Relaxed structures: Ba2LaTaO6

The amount of Ce in Ba2LaTaO6 was varied, by putting it in place of one Ba atom in cells of 40 and 20 atoms. In each cell the atoms and the lattice relaxed.

Ba2LaTaO6 (R-3), relaxed in PBEsol:
{"group": "R-3", "cell": {"a": 6.122, "c": 14.655}, "sites": [["Ba", "6c", 0, 0, 0.2532], ["La", "3a", 0, 0, 0], ["O", "18f", 0.034, 0.452, 0.2452], ["Ta", "3b", 0, 0, 0.5]]}

Ce substituting for Ba in Ba2LaTaO6 (R-3), 12.5% Ce, spin-polarized, relaxed in PBEsol:
{"group": "R3", "cell": {"a": 12.241, "c": 14.552}, "sites": [["Ba", "3a", 0, 0, 0.7441], ["Ba", "9b", 0.0037, 0.4994, 0.7479], ["Ba", "9b", 0.1666, 0.3388, 0.5851], ["Ce", "3a", 0, 0, 0.2827], ["La", "3a", 0, 0, 0.0021], ["La", "9b", 0.1641, 0.8299, 0.3324], ["O", "9b", 0.0128, 0.721, 0.7626], ["O", "9b", 0.0166, 0.225, 0.7548], ["O", "9b", 0.0372, 0.1465, 0.4146], ["O", "9b", 0.0543, 0.3793, 0.9064], ["O", "9b", 0.0657, 0.8755, 0.9158], ["O", "9b", 0.1478, 0.6881, 0.9146], ["O", "9b", 0.1503, 0.1122, 0.576], ["O", "9b", 0.1902, 0.0642, 0.0799], ["Ta", "3a", 0, 0, 0.4999], ["Ta", "9b", 0.1662, 0.3362, 0.8335]]}

Ce substituting for Ba in Ba2LaTaO6 (R-3), 25% Ce, spin-polarized, relaxed in PBEsol:
20
Lattice="-3.0623 5.3041 0 6.1246 0 0 0 -3.536 -9.5901" pbc="T T T"
La 3.062 1.768 -9.501
Ba 3.062 -1.768 -8.58
O 0.488 -1.536 -8.332
O -1.574 0.345 -8.332
O 1.086 1.19 -8.332
Ta 0 0 -7.181
O 5.193 -1.38 -6.009
O 1.661 -0.117 -6.009
O -0.729 1.497 -6.009
Ce 3.062 1.768 -5.543
La 3.062 -1.768 -4.932
Ba 0 0 -3.569
O 3.437 0.166 -3.62
O 1.487 2.244 -3.62
O -1.862 2.894 -3.62
Ta 3.062 1.768 -2.415
O 1.841 0.637 -1.3
O 4.652 1.276 -1.3
O 2.693 3.391 -1.3
Ba 0 3.536 -1.188
